Computed properties of LiLu4ScS8 (F-43m)

LiLu4ScS8 was derived from LiLu4AlSe8 (F-43m; itself made from Lu2CdS4 by substitution) by replacing Se by S, then replacing Al by Sc.

How was it computed?
GPAW relaxed the cell in PBEsol, with GPAW's PBE PAW data sets, plane waves to 550 eV, Gaussian smearing of 0.02 eV. That geometry also served for LAK (VASP). A copy was also relaxed with the machine-learned potential PET-OMat-S.

Computing times, on virtual CPUs of a shared server
Method | k-points | One run
PBEsol (GPAW) | 5×5×5 | 6 min on 2 CPUs
LAK (VASP) | 5×5×5 | not given
PET-OMat-S | n/a | under 1 s on 1 CPU
One run is the wall time to compute the 14-atom cell from scratch, at fixed geometry with those k-points, plus any analysis of its bands, orbitals and charges, which differs between methods.

The formation energy's elemental references include the S8 molecule.

Where are the atoms?
{"space_group": "F-43m (No. 216)", "abc_angstrom": [10.874, 10.874, 10.874], "angles": [90, 90, 90], "sites": [["Li", "4c", 0.25, 0.25, 0.25], ["Sc", "4a", 0, 0, 0], ["S", "16e", 0.1305, 0.1305, 0.8695], ["S", "16e", 0.1194, 0.1194, 0.3806], ["Lu", "16e", 0.1204, 0.1204, 0.6204]]}

Li has 4 S at 2.46 Å; Lu has 6 S at 2.61 to 2.71 Å; Sc has 4 S at 2.46 Å.

What does the calculation predict?
Band gap (eV): PBEsol gives 1.86, LAK gives 2.70
Formation energy (eV/atom): PBEsol gives −1.937, PET-OMat-S gives −1.948
Volume per atom (Å³): PBEsol gives 22.96, PET-OMat-S gives 23.81
Bulk modulus (GPa): PET-OMat-S gives 58
Harmonic-mean electron mass (m_e): PBEsol gives 0.534, LAK gives 0.649
Harmonic-mean hole mass (m_e): PBEsol gives 0.67, LAK gives 0.79

In PBEsol the gap is direct; the valence edge is mainly S p; the conduction edge is mainly Sc d and Lu d.

What is known of its stability?
At 0 K, PET-OMat-S finds no imaginary vibration at the zone centre.